Crystal record: AuNiSe2 (Amm2)

This crystal was modelled from AuFeSe2 (Amm2; itself made from CuSe by substitution) by replacing Fe by Ni.

Method
The geometry is from PBEsol (VASP, 450 eV cutoff) under symmetry constraints. Values from the machine-learned potential SevenNet-0 follow a separate relaxation.

Computing times, on virtual CPUs of a shared server
Method | k-points | One run
PBEsol (VASP) | 2×9×9 | 1.9 min on 8 CPUs
SevenNet-0 | n/a | under 1 s on 1 CPU
One run is the wall time to compute the 12-atom cell from scratch, at fixed geometry with those k-points, plus any analysis of its bands, orbitals and charges, which differs between methods.

A machine-learned potential finds that this structure, once disturbed, distorts and gains at least 98 meV per atom. The density of states is a broadened average over interpolated bands, and can be 20% or more from the value at the Fermi level itself. The properties listed below are for a state with no moment on Ni.

Structure
The crystal is orthorhombic (Amm2). Its primitive cell in POSCAR format:
AuNiSe2
1.0
17.1162 0 0
0 1.9543 3.7101
0 -1.9543 3.7101
Ni Se Au
3 6 3
Direct
0.3763 0.3383 0.3383
0.6237 0.3383 0.3383
0.5 0.5409 0.5409
0.5 0.2157 0.2157
0 0.793 0.793
0.6563 0.9997 0.9997
0.2008 0.9842 0.9842
0.3437 0.9997 0.9997
0.7992 0.9842 0.9842
0.1476 0.6646 0.6646
0.8524 0.6646 0.6646
0 0.477 0.477

Properties
Formation energy (eV/atom): PBEsol gives 0.086, SevenNet-0 gives −0.033
Volume per atom (Å³): PBEsol gives 20.68, SevenNet-0 gives 22.08
Density of states within 0.4 eV of E_F (states/eV per atom): PBEsol gives 0.73

It has no band gap in PBEsol, and the states at the Fermi level are mainly Ni d and Se p. Local-orbital PBE in the program SIESTA disagrees on the formation energy, giving 0.223 eV/atom.

Stability
At 0 K, SevenNet-0 finds it unstable, with imaginary vibration at the zone centre (down to 79i cm⁻¹). In PBEsol it is unstable against its elements.